Relaxed structures: Rb4Hg2O

Films of Rb4Hg2O with (110) faces were cut to different thicknesses. Each has the bulk's composition, and bare surfaces. Indices refer to the conventional cell of the ordered crystal (C2/m). The in-plane lattice was held at the bulk's, and all atoms relaxed.

Rb4Hg2O (C2/m), relaxed in PBEsol:
{"group": "C2/m", "cell": {"a": 17.177, "b": 4.27, "c": 7.186, "beta": 91.86}, "sites": [["Hg", "4i", 0.2181, 0, 0.3853], ["O", "2a", 0, 0, 0], ["Rb", "4i", 0.0443, 0.5, 0.2317], ["Rb", "4i", 0.1452, 0, 0.8745]]}

The (110) surface of Rb4Hg2O (C2/m), 4.1 Å film, relaxed in r2SCAN:
7
Lattice="7.2542 -0.0151 0 -0.2037 8.9398 0 0 0 16.7527" pbc="T T F"
Hg 2.919 5.177 7.083
Rb 5.139 8.668 7.176
Rb 6.508 3.323 7.371
O -0.002 1.016 8.376
Rb 0.539 7.633 9.381
Rb 1.907 2.288 9.576
Hg 4.127 5.779 9.669

The (110) surface of Rb4Hg2O (C2/m), 4.1 Å film, relaxed in PBEsol:
7
Lattice="7.1783 -0.0468 0 -0.2409 8.8519 0 0 0 16.7527" pbc="T T F"
Hg 2.894 5.133 7.081
Rb 5.027 8.557 7.205
Rb 6.406 3.269 7.417
O -0.007 1.006 8.376
Rb 0.519 7.548 9.335
Rb 1.897 2.26 9.547
Hg 4.031 5.683 9.672

The (110) surface of Rb4Hg2O (C2/m), 8.2 Å film, relaxed in r2SCAN:
14
Lattice="7.2542 -0.0151 0 -0.2037 8.9398 0 0 0 20.8566" pbc="T T F"
Rb 0.127 2.397 6.866
Hg 3.749 3.148 7.334
Rb 4.522 8.396 7.608
O 6.953 0.481 8.535
Rb 0.452 6.993 8.716
Hg 3.92 5.029 9.478
Rb 1.661 1.479 10.243
Rb 5.587 1.553 10.614
Hg 3.124 6.943 11.379
Rb 6.592 4.979 12.14
O 0.295 2.551 12.322
Rb 2.522 3.576 13.248
Hg 3.295 8.824 13.522
Rb 7.121 0.635 13.99

The (110) surface of Rb4Hg2O (C2/m), 8.2 Å film, relaxed in PBEsol:
14
Lattice="7.1783 -0.0468 0 -0.2409 8.8519 0 0 0 20.8566" pbc="T T F"
Rb 0.132 2.375 6.914
Hg 3.722 3.096 7.369
Rb 4.424 8.289 7.634
O 6.871 0.439 8.558
Rb 0.413 6.921 8.724
Hg 3.844 4.969 9.479
Rb 1.642 1.453 10.25
Rb 5.517 1.517 10.607
Hg 3.074 6.853 11.377
Rb 6.505 4.901 12.133
O 0.288 2.531 12.299
Rb 2.494 3.533 13.222
Hg 3.196 8.726 13.487
Rb 7.027 0.595 13.942

The (110) surface of Rb4Hg2O (C2/m), 12.3 Å film, relaxed in r2SCAN:
21
Lattice="7.2542 -0.0151 0 -0.2037 8.9398 0 0 0 24.9605" pbc="T T F"
Rb 5.338 0.331 6.959
Rb 0.738 3.081 7.114
Hg 4.314 3.759 8.217
O 0.123 0.976 8.476
Rb 0.936 7.493 8.457
Hg 4.448 6.453 9.267
Rb 1.791 1.967 10.454
Rb 5.653 0.89 10.593
Hg 2.769 5.645 11.55
Rb 6.456 4.516 11.658
O -0.004 2.031 12.48
Rb 0.586 8.472 13.303
Hg 4.273 7.343 13.41
Rb 1.593 3.158 14.368
Rb 5.455 2.08 14.507
Hg 2.594 6.534 15.693
O 7.123 3.072 16.485
Rb 6.106 5.495 16.504
Hg 2.932 0.289 16.744
Rb 6.508 0.967 17.846
Rb 1.908 3.717 18.001

The (110) surface of Rb4Hg2O (C2/m), 12.3 Å film, relaxed in PBEsol:
21
Lattice="7.1783 -0.0468 0 -0.2409 8.8519 0 0 0 24.9605" pbc="T T F"
Rb 5.266 0.281 7.033
Rb 0.745 3.021 7.171
Hg 4.29 3.696 8.223
O 0.111 0.951 8.521
Rb 0.887 7.404 8.514
Hg 4.354 6.346 9.288
Rb 1.765 1.953 10.481
Rb 5.589 0.818 10.628
Rb 6.353 4.442 11.64
Hg 2.71 5.596 11.553
O -0.013 2.011 12.48
Rb 0.558 8.386 13.32
Hg 4.201 7.232 13.408
Rb 1.563 3.158 14.332
Rb 5.387 2.022 14.479
Hg 2.557 6.481 15.673
O 7.041 3.025 16.439
Rb 6.024 5.424 16.446
Hg 2.862 0.28 16.738
Rb 6.407 0.955 17.79
Rb 1.886 3.695 17.928
